Relaxed structures: FeCoNi

The outermost plane of Fe on both faces of a (001) film of FeCoNi was replaced by Al, Mn or Cu. The film has 18 atoms in its cell. They relaxed, at the in-plane lattice that an earlier step gave it.

A (001) film of FeCoNi, about 11 Å thick (on the ordered crystal's own axes), spin-polarized, relaxed in PBEsol:
18
Lattice="4.2915 0 0 0 3.9888 0 0 0 22.9994" pbc="T T F"
Fe 0.727 0.997 6.646
Co 3.565 2.992 6.657
Ni 2.871 0.997 7.726
Ni 1.452 2.992 7.742
Co 0.732 0.997 9.036
Fe 3.602 2.992 9.005
Co 2.869 0.997 10.214
Fe 1.451 2.992 10.288
Ni 0.701 0.997 11.504
Ni 3.59 2.992 11.495
Fe 2.84 0.997 12.711
Co 1.423 2.992 12.785
Fe 0.69 0.997 13.994
Co 3.559 2.992 13.963
Ni 2.84 0.997 15.258
Ni 1.42 2.992 15.273
Co 0.727 0.997 16.342
Fe 3.564 2.992 16.353

A (001) film of FeCoNi, about 11 Å thick (on the ordered crystal's own axes), with Al for the outermost Fe, spin-polarized, relaxed in PBEsol:
18
Lattice="4.2915 0 0 0 3.9888 0 0 0 22.7101" pbc="T T F"
Al 0.782 0.997 6.392
Co 3.576 2.992 6.515
Ni 2.883 0.997 7.591
Ni 1.46 2.992 7.602
Co 0.74 0.997 8.926
Fe 3.609 2.992 8.869
Co 2.866 0.997 10.061
Fe 1.453 2.992 10.144
Ni 3.593 2.992 11.349
Ni 0.699 0.997 11.362
Fe 2.839 0.997 12.567
Co 1.426 2.992 12.649
Fe 0.682 0.997 13.841
Co 3.551 2.992 13.785
Ni 2.831 0.997 15.108
Ni 1.409 2.992 15.119
Co 0.715 0.997 16.195
Al 3.509 2.992 16.318

A (001) film of FeCoNi, about 11 Å thick (on the ordered crystal's own axes), with Mn for the outermost Fe, spin-polarized, relaxed in PBEsol:
18
Lattice="4.2915 0 0 0 3.9888 0 0 0 22.7101" pbc="T T F"
Mn 0.805 0.997 6.332
Co 3.536 2.992 6.511
Ni 2.903 0.997 7.583
Ni 1.445 2.992 7.606
Co 0.758 0.997 8.904
Fe 3.613 2.992 8.864
Co 2.871 0.997 10.064
Fe 1.457 2.992 10.149
Ni 0.699 0.997 11.355
Ni 3.593 2.992 11.356
Fe 2.835 0.997 12.561
Co 1.421 2.992 12.646
Fe 0.679 0.997 13.846
Co 3.533 2.992 13.806
Ni 2.846 0.997 15.104
Ni 1.389 2.992 15.127
Co 0.756 0.997 16.199
Mn 3.487 2.992 16.378

A (001) film of FeCoNi, about 11 Å thick (on the ordered crystal's own axes), with Cu for the outermost Fe, spin-polarized, relaxed in PBEsol:
18
Lattice="4.2915 0 0 0 3.9888 0 0 0 22.7101" pbc="T T F"
Cu 0.766 0.997 6.404
Co 3.63 2.992 6.583
Ni 2.881 0.997 7.585
Ni 1.485 2.992 7.594
Co 0.772 0.997 8.879
Fe 3.633 2.992 8.894
Co 2.879 0.997 10.063
Fe 1.461 2.992 10.162
Ni 0.702 0.997 11.337
Ni 3.589 2.992 11.374
Fe 2.83 0.997 12.548
Co 1.412 2.992 12.647
Fe 0.658 0.997 13.816
Co 3.52 2.992 13.831
Ni 2.806 0.997 15.117
Ni 1.41 2.992 15.125
Co 0.662 0.997 16.127
Cu 3.526 2.992 16.307
